Relaxed structures: SrCa2F6

A uniaxial stress strained SrCa2F6 along [100]. Positive strain is tensile. Indices refer to the conventional cell of the ordered crystal (I4/mmm). On the cubic axes of the simpler crystal in which Ca and Sr aren't told apart, [100] is of the type <110>. The atoms and the rest of the lattice relaxed, so that the only stress is the imposed one.

SrCa2F6 (I4/mmm), -1.5% uniaxial strain along [100], relaxed in PBEsol (GPAW):
{"group": "Immm", "cell": {"a": 3.852, "b": 3.937, "c": 16.738}, "sites": [["Ca", "4i", 0, 0, 0.3303], ["F", "4j", 0, 0.5, 0.0883], ["F", "4j", 0, 0.5, 0.2501], ["F", "4j", 0, 0.5, 0.4101], ["Sr", "2a", 0, 0, 0]]}

SrCa2F6 (I4/mmm), +1.5% uniaxial strain along [100], relaxed in PBEsol (GPAW):
{"group": "Immm", "cell": {"a": 3.884, "b": 3.969, "c": 16.653}, "sites": [["Ca", "4i", 0, 0, 0.3303], ["F", "4j", 0, 0.5, 0.0882], ["F", "4j", 0, 0.5, 0.25], ["F", "4j", 0, 0.5, 0.4103], ["Sr", "2a", 0, 0, 0]]}

SrCa2F6 (I4/mmm), +3% uniaxial strain along [100], relaxed in PBEsol (GPAW):
{"group": "Immm", "cell": {"a": 3.859, "b": 4.028, "c": 16.617}, "sites": [["Ca", "4i", 0, 0, 0.3304], ["F", "4j", 0, 0.5, 0.0874], ["F", "4j", 0, 0.5, 0.25], ["F", "4j", 0, 0.5, 0.4096], ["Sr", "2a", 0, 0, 0]]}

SrCa2F6 (I4/mmm), +3% uniaxial strain along [100], other dimensions held, relaxed in PBEsol (GPAW):
{"group": "Immm", "cell": {"a": 3.91, "b": 4.028, "c": 16.693}, "sites": [["Ca", "4i", 0, 0, 0.3304], ["F", "4j", 0, 0.5, 0.0878], ["F", "4j", 0, 0.5, 0.2499], ["F", "4j", 0, 0.5, 0.4102], ["Sr", "2a", 0, 0, 0]]}
